Relaxed structures: TiSe3

Shear strain was applied to TiSe3 between [010] and [100]. The strain is the decrease of the right angle between them, in hundredths of a radian. Only the atoms relaxed in the strained cells.

TiSe3 (P21/m), relaxed in r2SCAN+rVV10 (our DFT code):
{"group": "P2_1/m", "cell": {"a": 5.329, "b": 3.552, "c": 9.276, "beta": 97.78}, "sites": [["Se", "2e", 0.0461, 0.75, 0.8202], ["Se", "2e", 0.2628, 0.25, 0.5496], ["Se", "2e", 0.3868, 0.25, 0.1721], ["Ti", "2e", 0.2146, 0.75, 0.3444]]}

TiSe3 (P21/m), +1.2% shear strain between [010] and [100], relaxed in r2SCAN+D3(BJ) (our DFT code):
{"group": "P-1", "cell": {"a": 3.546, "b": 5.312, "c": 9.247, "alpha": 82.31, "beta": 89.91, "gamma": 89.31}, "sites": [["Se", "2i", 0.2436, 0.3878, 0.8288], ["Se", "2i", 0.2499, 0.2628, 0.4504], ["Se", "2i", 0.2562, 0.9539, 0.8207], ["Ti", "2i", 0.25, 0.7851, 0.3439]]}

TiSe3 (P21/m), +1.2% shear strain between [010] and [100], relaxed in rVV10 (our DFT code):
{"group": "P-1", "cell": {"a": 3.591, "b": 5.404, "c": 9.339, "alpha": 82.87, "beta": 89.91, "gamma": 89.31}, "sites": [["Se", "2i", 0.2441, 0.3951, 0.8309], ["Se", "2i", 0.2499, 0.2622, 0.4501], ["Se", "2i", 0.2558, 0.9568, 0.8214], ["Ti", "2i", 0.25, 0.7827, 0.3417]]}

TiSe3 (P21/m), +2.4% shear strain between [010] and [100], relaxed in r2SCAN+D3(BJ) (our DFT code):
{"group": "P-1", "cell": {"a": 3.546, "b": 5.312, "c": 9.247, "alpha": 82.31, "beta": 89.82, "gamma": 88.62}, "sites": [["Se", "2i", 0.238, 0.3878, 0.8289], ["Se", "2i", 0.2498, 0.2629, 0.4504], ["Se", "2i", 0.2618, 0.9538, 0.8207], ["Ti", "2i", 0.2499, 0.785, 0.3439]]}

TiSe3 (P21/m), +2.4% shear strain between [010] and [100], relaxed in rVV10 (our DFT code):
{"group": "P-1", "cell": {"a": 3.591, "b": 5.404, "c": 9.339, "alpha": 82.87, "beta": 89.83, "gamma": 88.62}, "sites": [["Se", "2i", 0.2386, 0.3953, 0.8306], ["Se", "2i", 0.2498, 0.2621, 0.4502], ["Se", "2i", 0.261, 0.9567, 0.8216], ["Ti", "2i", 0.2501, 0.783, 0.3417]]}

TiSe3 (P21/m), +3.6% shear strain between [010] and [100], relaxed in r2SCAN+D3(BJ) (our DFT code):
{"group": "P-1", "cell": {"a": 3.546, "b": 5.312, "c": 9.247, "alpha": 82.3, "beta": 89.73, "gamma": 87.94}, "sites": [["Se", "2i", 0.2327, 0.3878, 0.8289], ["Se", "2i", 0.2497, 0.2629, 0.4505], ["Se", "2i", 0.2671, 0.9536, 0.8208], ["Ti", "2i", 0.2499, 0.7851, 0.3438]]}

TiSe3 (P21/m), +3.6% shear strain between [010] and [100], relaxed in rVV10 (our DFT code):
{"group": "P-1", "cell": {"a": 3.591, "b": 5.405, "c": 9.339, "alpha": 82.87, "beta": 89.74, "gamma": 87.94}, "sites": [["Se", "2i", 0.2334, 0.3957, 0.8305], ["Se", "2i", 0.2498, 0.262, 0.4503], ["Se", "2i", 0.266, 0.9566, 0.8219], ["Ti", "2i", 0.2501, 0.783, 0.3416]]}

TiSe3 (P21/m), +3.6% shear strain between [010] and [100], relaxed in r2SCAN+rVV10 (our DFT code):
{"group": "P-1", "cell": {"a": 3.553, "b": 5.329, "c": 9.279, "alpha": 82.21, "beta": 89.73, "gamma": 87.94}, "sites": [["Se", "2i", 0.2319, 0.3868, 0.8278], ["Se", "2i", 0.2497, 0.2629, 0.4506], ["Se", "2i", 0.2677, 0.9535, 0.8204], ["Ti", "2i", 0.2499, 0.7856, 0.3444]]}

TiSe3 (P21/m), +3.6% shear strain between [010] and [100], relaxed in LDA (CP2K):
{"group": "P-1", "cell": {"a": 3.448, "b": 5.183, "c": 9.025, "alpha": 84.61, "beta": 89.78, "gamma": 87.94}, "sites": [["Se", "2i", 0.2381, 0.426, 0.8298], ["Se", "2i", 0.2502, 0.259, 0.4481], ["Se", "2i", 0.2616, 0.9638, 0.8274], ["Ti", "2i", 0.2501, 0.7769, 0.3371]]}
